Relaxed structures: ZrSnTe4

In ZrSnTe4, every Te atom was replaced by S or Se. Each began in the structure of ZrSnTe4, and the atoms and the lattice relaxed within its symmetry.

ZrSnTe4 (P2/m), relaxed in LDA (VASP):
{"group": "P2/m", "cell": {"a": 6.259, "b": 3.89, "c": 7.342, "beta": 90.16}, "sites": [["Sn", "1f", 0, 0.5, 0.5], ["Te", "2m", 0.2751, 0, 0.3139], ["Te", "2n", 0.2773, 0.5, 0.8394], ["Zr", "1a", 0, 0, 0]]}

ZrSnTe4 (P2/m), relaxed in HSE06+D3(BJ) (our DFT code):
{"group": "P2/m", "cell": {"a": 6.343, "b": 3.898, "c": 7.169, "beta": 90.51}, "sites": [["Sn", "1f", 0, 0.5, 0.5], ["Te", "2m", 0.2714, 0, 0.6789], ["Te", "2n", 0.2768, 0.5, 0.1639], ["Zr", "1a", 0, 0, 0]]}

ZrSnTe4 (P2/m), relaxed in rev-vdW-DF2 (CP2K):
{"group": "P2/m", "cell": {"a": 6.591, "b": 4.017, "c": 7.459, "beta": 90.97}, "sites": [["Sn", "1f", 0, 0.5, 0.5], ["Te", "2m", 0.2693, 0, 0.3168], ["Te", "2n", 0.2684, 0.5, 0.8467], ["Zr", "1a", 0, 0, 0]]}

ZrSnS4 (P2/m), relaxed in HSE06+D3(BJ) (our DFT code):
{"group": "P2/m", "cell": {"a": 5.703, "b": 3.613, "c": 6.331, "beta": 91.55}, "sites": [["S", "2m", 0.2535, 0, 0.6663], ["S", "2n", 0.2569, 0.5, 0.1669], ["Sn", "1f", 0, 0.5, 0.5], ["Zr", "1a", 0, 0, 0]]}

ZrSnS4 (P2/m), relaxed in rev-vdW-DF2 (CP2K):
{"group": "P2/m", "cell": {"a": 5.755, "b": 3.688, "c": 6.495, "beta": 92.05}, "sites": [["S", "2m", 0.2573, 0, 0.6736], ["S", "2n", 0.2582, 0.5, 0.1631], ["Sn", "1f", 0, 0.5, 0.5], ["Zr", "1a", 0, 0, 0]]}

ZrSnSe4 (P2/m), relaxed in rVV10 (our DFT code):
{"group": "P2/m", "cell": {"a": 6.074, "b": 3.853, "c": 6.883, "beta": 92.23}, "sites": [["Se", "2m", 0.2623, 0, 0.6806], ["Se", "2n", 0.2631, 0.5, 0.1648], ["Sn", "1f", 0, 0.5, 0.5], ["Zr", "1a", 0, 0, 0]]}

ZrSnSe4 (P2/m), relaxed in LDA (VASP):
{"group": "P2/m", "cell": {"a": 5.876, "b": 3.728, "c": 6.681, "beta": 92.82}, "sites": [["Se", "2m", 0.2666, 0, 0.6826], ["Se", "2n", 0.2692, 0.5, 0.1693], ["Sn", "1f", 0, 0.5, 0.5], ["Zr", "1a", 0, 0, 0]]}

ZrSnSe4 (P2/m), relaxed in HSE06+D3(BJ) (our DFT code):
{"group": "P2/m", "cell": {"a": 5.961, "b": 3.744, "c": 6.569, "beta": 92.03}, "sites": [["Se", "2m", 0.2619, 0, 0.6699], ["Se", "2n", 0.2669, 0.5, 0.1658], ["Sn", "1f", 0, 0.5, 0.5], ["Zr", "1a", 0, 0, 0]]}

ZrSnSe4 (P2/m), relaxed in rev-vdW-DF2 (CP2K):
{"group": "P2/m", "cell": {"a": 6.11, "b": 3.826, "c": 6.826, "beta": 91.94}, "sites": [["Se", "2m", 0.2618, 0, 0.6806], ["Se", "2n", 0.2625, 0.5, 0.1627], ["Sn", "1f", 0, 0.5, 0.5], ["Zr", "1a", 0, 0, 0]]}
